Triclinic C14H14N4Se4 from first principles

C14H14N4Se4 was built from C14H14N4O4 (P-1) by replacing O by Se.

Structure relaxed by r2SCAN+D3(BJ) in our DFT code. Also run on that structure: the hybrid HSE06+D3(BJ) (VASP).

Computing times, on virtual CPUs of a shared AMD EPYC server
Method | k-points | One run
r2SCAN+D3(BJ) (our DFT code) | 5×3×3 | 2 min on 1 CPU
r2SCAN+D3(BJ) (VASP) | 5×3×3 | not given
r2SCAN+rVV10 (VASP) | 5×3×3 | not given
HISS (our DFT code) | 3×2×2 | 75 s on 2 CPUs
HSE06+D3(BJ) (VASP) | 3×2×2 | not given
One run is the wall time to compute the 36-atom cell from scratch, at fixed geometry with those k-points, plus any analysis of its bands, orbitals and charges, which differs between methods.

An atom moved by 1.1 Å as the cell relaxed, so its bonds may not be those that it was built with. The formation energy's elemental references include diamond-cubic C.

The crystal is triclinic, P-1 (No. 2), with a = 5.054 Å, b = 9.232 Å, c = 9.572 Å, α = 108.5°, β = 98.7°, γ = 94.8°. Its sites are H 2i (0.144, 0.161, 0.463), 2i (0.781, 0.300, 0.373), 2i (0.247, 0.464, 0.163), 2i (0.124, 0.387, 0.907), 2i (0.281, 0.208, 0.714), 2i (0.115, 0.130, 0.148), 2i (0.119, 0.028, 0.872); C 2i (0.048, 0.245, 0.538), 2i (0.150, 0.678, 0.509), 2i (0.259, 0.572, 0.399), 2i (0.162, 0.546, 0.247), 2i (0.038, 0.375, 0.793), 2i (0.274, 0.919, 0.111), 2i (0.051, 0.009, 0.081); N 2i (0.135, 0.274, 0.686), 2i (0.462, 0.488, 0.430); Se 2i (0.541, 0.019, 0.694), 2i (0.650, 0.247, 0.033).

At 0 K, rVV10 in our DFT code finds no imaginary vibration at the zone centre. In r2SCAN+D3(BJ) it is unstable against its elements.

Method | Band gap (eV) | Formation energy (eV/atom) | Volume per atom (Å³)
r2SCAN+D3(BJ) | 0.08 | 0.072 | 11.52
HSE06+D3(BJ) | 0.43 | n/a | n/a

The r2SCAN+D3(BJ) gap is so narrow that the bands may be crossed or inverted. The machine-learned potential SevenNet-l3i5+D3(BJ) has no result, as it relaxes the crystal to another structure.